Relaxed structures: Cd2Zn2SSe3

In Cd2Zn2SSe3, every Cd atom was replaced by Mg, Hg or Pb. Each began in the structure of Cd2Zn2SSe3, and the atoms and the lattice relaxed within its symmetry.

Cd2Zn2SSe3 (R3m), relaxed in PBEsol (VASP):
{"group": "R3m", "cell": {"a": 4.078, "c": 40.624}, "sites": [["Cd", "3a", 0, 0, 0.5011], ["Cd", "3a", 0, 0, 0.7436], ["S", "3a", 0, 0, 0.6816], ["Se", "3a", 0, 0, 0.1941], ["Se", "3a", 0, 0, 0.4369], ["Se", "3a", 0, 0, 0.9393], ["Zn", "3a", 0, 0, 0.254], ["Zn", "3a", 0, 0, 0.9994]]}

Mg2Zn2SSe3 (R3m), relaxed in r2SCAN (VASP):
{"group": "R3m", "cell": {"a": 4.043, "c": 39.877}, "sites": [["Mg", "3a", 0, 0, 0.5006], ["Mg", "3a", 0, 0, 0.7456], ["S", "3a", 0, 0, 0.6843], ["Se", "3a", 0, 0, 0.191], ["Se", "3a", 0, 0, 0.4364], ["Se", "3a", 0, 0, 0.9392], ["Zn", "3a", 0, 0, 0.0006], ["Zn", "3a", 0, 0, 0.2523]]}

Mg2Zn2SSe3 (R3m), relaxed in PBEsol (VASP):
{"group": "R3m", "cell": {"a": 4.026, "c": 39.864}, "sites": [["Mg", "3a", 0, 0, 0.5007], ["Mg", "3a", 0, 0, 0.7451], ["S", "3a", 0, 0, 0.6838], ["Se", "3a", 0, 0, 0.1916], ["Se", "3a", 0, 0, 0.4364], ["Se", "3a", 0, 0, 0.9393], ["Zn", "3a", 0, 0, 0.0005], ["Zn", "3a", 0, 0, 0.2527]]}

Hg2Zn2SSe3 (R3m), relaxed in r2SCAN (VASP):
{"group": "R3m", "cell": {"a": 4.115, "c": 41.213}, "sites": [["Hg", "3a", 0, 0, 0.5009], ["Hg", "3a", 0, 0, 0.7426], ["S", "3a", 0, 0, 0.6811], ["Se", "3a", 0, 0, 0.1952], ["Se", "3a", 0, 0, 0.4373], ["Se", "3a", 0, 0, 0.9396], ["Zn", "3a", 0, 0, 0.2543], ["Zn", "3a", 0, 0, 0.9991]]}

Hg2Zn2SSe3 (R3m), relaxed in PBEsol (VASP):
{"group": "R3m", "cell": {"a": 4.093, "c": 40.908}, "sites": [["Hg", "3a", 0, 0, 0.5009], ["Hg", "3a", 0, 0, 0.7427], ["S", "3a", 0, 0, 0.6811], ["Se", "3a", 0, 0, 0.195], ["Se", "3a", 0, 0, 0.4372], ["Se", "3a", 0, 0, 0.9395], ["Zn", "3a", 0, 0, 0.2544], ["Zn", "3a", 0, 0, 0.9993]]}

Pb2Zn2SSe3 (R3m), unstable to distortion according to a learned potential, relaxed in r2SCAN (VASP):
{"group": "R3m", "cell": {"a": 4.02, "c": 48.882}, "sites": [["Pb", "3a", 0, 0, 0.2615], ["Pb", "3a", 0, 0, 0.4935], ["S", "3a", 0, 0, 0.3298], ["Se", "3a", 0, 0, 0.0608], ["Se", "3a", 0, 0, 0.5618], ["Se", "3a", 0, 0, 0.7941], ["Zn", "3a", 0, 0, 0.0076], ["Zn", "3a", 0, 0, 0.741]]}

Pb2Zn2SSe3 (R3m), unstable to distortion according to a learned potential, relaxed in PBEsol (VASP):
{"group": "R3m", "cell": {"a": 3.995, "c": 47.964}, "sites": [["Pb", "3a", 0, 0, 0.5053], ["Pb", "3a", 0, 0, 0.7381], ["S", "3a", 0, 0, 0.6713], ["Se", "3a", 0, 0, 0.2056], ["Se", "3a", 0, 0, 0.4387], ["Se", "3a", 0, 0, 0.9397], ["Zn", "3a", 0, 0, 0.2585], ["Zn", "3a", 0, 0, 0.9929]]}

Mg2Zn2SSe3 (R3m), held on the lattice of Cd2Zn2SSe3, relaxed in r2SCAN (VASP):
{"group": "R3m", "cell": {"a": 4.104, "c": 40.915}, "sites": [["Mg", "3a", 0, 0, 0.2544], ["Mg", "3a", 0, 0, 0.4993], ["S", "3a", 0, 0, 0.3155], ["Se", "3a", 0, 0, 0.0608], ["Se", "3a", 0, 0, 0.5635], ["Se", "3a", 0, 0, 0.8088], ["Zn", "3a", 0, 0, 0.7477], ["Zn", "3a", 0, 0, 0.9999]]}

Mg2Zn2SSe3 (R3m), held on the lattice of Cd2Zn2SSe3, relaxed in PBEsol (VASP):
{"group": "R3m", "cell": {"a": 4.078, "c": 40.624}, "sites": [["Mg", "3a", 0, 0, 0.2548], ["Mg", "3a", 0, 0, 0.4992], ["S", "3a", 0, 0, 0.3161], ["Se", "3a", 0, 0, 0.0608], ["Se", "3a", 0, 0, 0.5635], ["Se", "3a", 0, 0, 0.8083], ["Zn", "3a", 0, 0, 0.7475], ["Zn", "3a", 0, 0, 0.9999]]}
